Relaxed structures: MnO

Films of MnO with (001) faces were cut to different thicknesses. Each has the bulk's composition, and bare surfaces. The in-plane lattice was held at the bulk's, and all atoms relaxed.

The (001) surface of MnO (Fm-3m), 6.5 Å film, spin-polarized, not the ground state, relaxed in PBEsol (VASP):
6
Lattice="3.0685 0 0 0 3.0685 0 0 0 17.3395" pbc="T T F"
O 0 0 6.431
Mn 1.534 1.534 6.462
Mn 0 0 8.67
O 1.534 1.534 8.67
O 0 0 10.908
Mn 1.534 1.534 10.877

The (001) surface of MnO (Fm-3m), 10.8 Å film, spin-polarized, not the ground state, relaxed in PBEsol (VASP):
10
Lattice="3.0685 0 0 0 3.0685 0 0 0 21.6789" pbc="T T F"
O 0 0 6.374
Mn 1.534 1.534 6.396
Mn 0 0 8.603
O 1.534 1.534 8.588
O 0 0 10.839
Mn 1.534 1.534 10.839
Mn 0 0 13.076
O 1.534 1.534 13.091
O 0 0 15.305
Mn 1.534 1.534 15.283
